Relaxed structures: NaLiCu2Se2

Biaxial strain was applied to NaLiCu2Se2 in the (001) plane. Positive strain is tensile. Indices refer to the conventional cell of the ordered crystal (Immm). The atoms and the rest of the lattice relaxed, so that the only stress is the imposed one.

NaLiCu2Se2 (Immm), -2% biaxial strain in the (001) plane, relaxed in PBEsol:
{"group": "Immm", "cell": {"a": 5.371, "b": 9.913, "c": 11.02}, "sites": [["Cu", "8l", 0, 0.1317, 0.1188], ["Li", "4j", 0, 0.5, 0.175], ["Na", "4h", 0, 0.2019, 0.5], ["Se", "4g", 0, 0.3172, 0], ["Se", "4i", 0, 0, 0.2845]]}

NaLiCu2Se2 (Immm), -1% biaxial strain in the (001) plane, relaxed in PBEsol:
{"group": "Immm", "cell": {"a": 5.426, "b": 10.015, "c": 10.916}, "sites": [["Cu", "8l", 0, 0.1312, 0.1198], ["Li", "4j", 0, 0.5, 0.1731], ["Na", "4h", 0, 0.1998, 0.5], ["Se", "4g", 0, 0.315, 0], ["Se", "4i", 0, 0, 0.2864]]}

NaLiCu2Se2 (Immm), +1% biaxial strain in the (001) plane, relaxed in PBEsol:
{"group": "Immm", "cell": {"a": 5.535, "b": 10.217, "c": 10.709}, "sites": [["Cu", "8l", 0, 0.1305, 0.1216], ["Li", "4j", 0, 0.5, 0.1693], ["Na", "4h", 0, 0.1979, 0.5], ["Se", "4g", 0, 0.311, 0], ["Se", "4i", 0, 0, 0.29]]}

NaLiCu2Se2 (Immm), +2% biaxial strain in the (001) plane, relaxed in PBEsol:
{"group": "Immm", "cell": {"a": 5.59, "b": 10.318, "c": 10.605}, "sites": [["Cu", "8l", 0, 0.1303, 0.1226], ["Li", "4j", 0, 0.5, 0.1675], ["Na", "4h", 0, 0.1976, 0.5], ["Se", "4g", 0, 0.3094, 0], ["Se", "4i", 0, 0, 0.2917]]}

NaLiCu2Se2 (Immm), +2% biaxial strain in the (001) plane, other dimensions held, relaxed in PBEsol:
{"group": "Immm", "cell": {"a": 5.59, "b": 10.318, "c": 10.811}, "sites": [["Cu", "8l", 0, 0.1301, 0.1209], ["Li", "4j", 0, 0.5, 0.1671], ["Na", "4h", 0, 0.1932, 0.5], ["Se", "4g", 0, 0.3092, 0], ["Se", "4i", 0, 0, 0.2876]]}
